Computed properties of Mn6RuPdN2 (P4/mmm)

The starting structure is that of Mn3IrN (Pm-3m), with Ir replaced by equal parts of Ru and Pd in one ordered arrangement.

How was it computed?
PBE: plane-wave DFT (Quantum ESPRESSO), gave the structure
SevenNet-0: machine-learned potential, relaxed for itself
r2SCAN: meta-GGA DFT (VASP), at the PBE geometry

Computing times, on virtual CPUs of a shared server
Method | k-points | One run
PBE (Quantum ESPRESSO) | 8×8×4 | 6 min on 8 CPUs
r2SCAN (VASP) | 8×8×4 | not given
SevenNet-0 | n/a | under 1 s on 1 CPU
One run is the wall time to compute the 10-atom cell from scratch, at fixed geometry with those k-points, plus any analysis of its bands, orbitals and charges, which differs between methods.

The density of states is a broadened average over interpolated bands, and can be 20% or more from the value at the Fermi level itself. The formation energy's elemental references include antiferromagnetic fcc Mn. The spins were started parallel, and another order may lie lower.

Where are the atoms?
The crystal is tetragonal (P4/mmm). Its primitive cell in JSON:
{"lattice_angstrom": [[-3.878, 0.0, 0.0], [0.0, -3.878, 0.0], [0.0, 0.0, 7.775]], "species": ["N", "N", "Mn", "Mn", "Mn", "Mn", "Mn", "Mn", "Ru", "Pd"], "fractional": [[0.5, 0.5, 0.2502], [0.5, 0.5, 0.7498], [0.5, 0.5, 0.0], [0.5, 0.0, 0.2715], [0.0, 0.5, 0.2715], [0.5, 0.5, 0.5], [0.5, 0.0, 0.7285], [0.0, 0.5, 0.7285], [0.0, 0.0, 0.5], [0.0, 0.0, 0.0]]}

What does the calculation predict?
Property | Method and value
Formation energy (eV/atom) | SevenNet-0 gives −0.221
Spin moment per atom (μB) | r2SCAN gives 1.98
Volume per atom (Å³) | SevenNet-0 gives 11.27
Density of states at E_F (states/eV per atom) | r2SCAN gives 0.78

Local-orbital PBE in the program CP2K has no result, as it didn't converge within the allowed steps.

What is known of its stability?
At 0 K, SevenNet-0 finds it unstable, with imaginary vibration at the zone centre (down to 114i cm⁻¹).